Cubic V6MoFe from first principles

This crystal was derived from V6MoFe (P4/mmm) by relaxing it anew from a structure of space group Pm-3.

VASP relaxed the cell in r2SCAN, with PBE PAW potentials (V_sv, Fe, Mo_sv), a 500 eV cutoff, Gaussian smearing of 0.1 eV. That geometry also served for the hybrid HSE06 (VASP) and RPA@r2SCAN (VASP). A copy was also relaxed with PBEsol (GPAW).

Computing times, on virtual CPUs of a shared Intel Xeon server
Method | k-points | One run
r2SCAN (VASP) | 8×8×8 | not given
r2SCAN (GPAW) | 8×8×8 | 4.3 min on 8 CPUs
PBEsol (GPAW) | 8×8×8 | 2.3 min on 4 CPUs
LAK (VASP) | 8×8×8 | not given
SCAN+rVV10 (VASP) | 8×8×8 | not given
HSE06 (VASP) | 6×6×6 | not given
RPA@r2SCAN (VASP) | n/a | not given
One run is the wall time to compute the 8-atom cell from scratch, at fixed geometry with those k-points, plus any analysis of its bands, orbitals and charges, which differs between methods. HSE06 (VASP) takes its exact exchange from every second k-point along each axis. The RPA's time for a cell covers about twenty starts of its program, on the primitive cell and several k-meshes, which count as one run.

The properties listed below are for a state with no moment on Fe. The RPA's numerical error is about 5 meV per atom in a crystal with a clear gap and 15 in one without, or at times three times that, so it doesn't resolve smaller differences. Its formation energies count from magnetic elements whose own energies can be 0.1 to 0.2 eV per atom off. HSE06 tends to make a metal's bands too wide and its moments too large, so a GGA is often nearer to measurement. The density of states is a broadened average over interpolated bands, and can be 20% or more from the value at the Fermi level itself.

The crystal is cubic (Pm-3). Its primitive cell in POSCAR format:
V6MoFe
1.0
4.7315 0 0
0 4.7315 0
0 0 4.7315
V Fe Mo
6 1 1
Direct
0.2567 0 0.5
0.7433 0 0.5
0.5 0.2567 0
0.5 0.7433 0
0 0.5 0.2567
0 0.5 0.7433
0.5 0.5 0.5
0 0 0

At 0 K, the machine-learned potential MACE-MPA-0 finds no imaginary vibration in a supercell of 64 atoms. In r2SCAN another structure, of space group Cmmm, lies 73 meV/atom lower. In RPA@r2SCAN (VASP), at the r2SCAN geometry, another structure, of space group P4/mmm, lies 67 meV/atom lower.

Formation energy (eV/atom): r2SCAN gives 0.025, PBEsol gives −0.054, RPA@r2SCAN gives −0.017
Volume per atom (Å³): r2SCAN gives 13.24, PBEsol gives 13.05
Density of states at E_F (states/eV per atom): r2SCAN gives 1.00, HSE06 gives 0.63, PBEsol gives 1.04

It has no band gap in r2SCAN, and the states at the Fermi level are mainly V d. It has none in HSE06 either.